Pt2NiCuAl6 (Amm2)

Pt2NiCuAl6 was modelled from Ru2NiCuAl6 (Amm2; itself made from Ru2Al3 by substitution) by replacing Ru by Mo, then replacing Mo by Pt.

VASP relaxed the cell in r2SCAN, with PBE PAW potentials (Al, Ni, Cu, Pt), a 500 eV cutoff, Gaussian smearing of 0.1 eV. A copy was also relaxed with the machine-learned potential PET-OMat-S.

Computing times, on virtual CPUs of a shared Intel Xeon server
Method | k-points | One run
r2SCAN (VASP) | 8×8×8 | not given
r2SCAN (GPAW) | 8×8×8 | 7.7 min on 8 CPUs
mBEEF (VASP) | 8×8×8 | not given
LAK (VASP) | 8×8×8 | not given
HSE06 (VASP) | 8×8×8 | not given
PET-OMat-S | n/a | under 1 s on 1 CPU
One run is the wall time to compute the 10-atom cell from scratch, at fixed geometry with those k-points, plus any analysis of its bands, orbitals and charges, which differs between methods. HSE06 (VASP) takes its exact exchange from every second k-point along each axis.

A machine-learned potential finds that this structure, once disturbed, distorts and gains at least 26 meV per atom. The properties listed below are for a state with no moment on Ni. The density of states is a broadened average over interpolated bands, and can be 20% or more from the value at the Fermi level itself.

The crystal is orthorhombic (Amm2). Its primitive cell in POSCAR format:
Pt2NiCuAl6
1.0
4.4864 0 0
0 2.2482 6.8884
0 -2.2482 6.8884
Al Ni Cu Pt
6 1 1 2
Direct
0 0.9998 0.9998
0 0.1976 0.1976
0 0.8068 0.8068
0.5 0.4985 0.4985
0.5 0.6942 0.6942
0.5 0.3067 0.3067
0 0.3873 0.3873
0.5 0.1072 0.1072
0 0.6048 0.6048
0.5 0.8971 0.8971

Method | Formation energy (eV/atom) | Volume per atom (Å³) | Density of states at E_F (states/eV per atom)
r2SCAN | −0.619 | 13.90 | 0.22
PET-OMat-S | −0.561 | 14.27 | n/a

It has no band gap in r2SCAN. It has none in HSE06 either.

At 0 K, PET-OMat-S finds it unstable, with imaginary vibration at the zone centre (down to 88i cm⁻¹).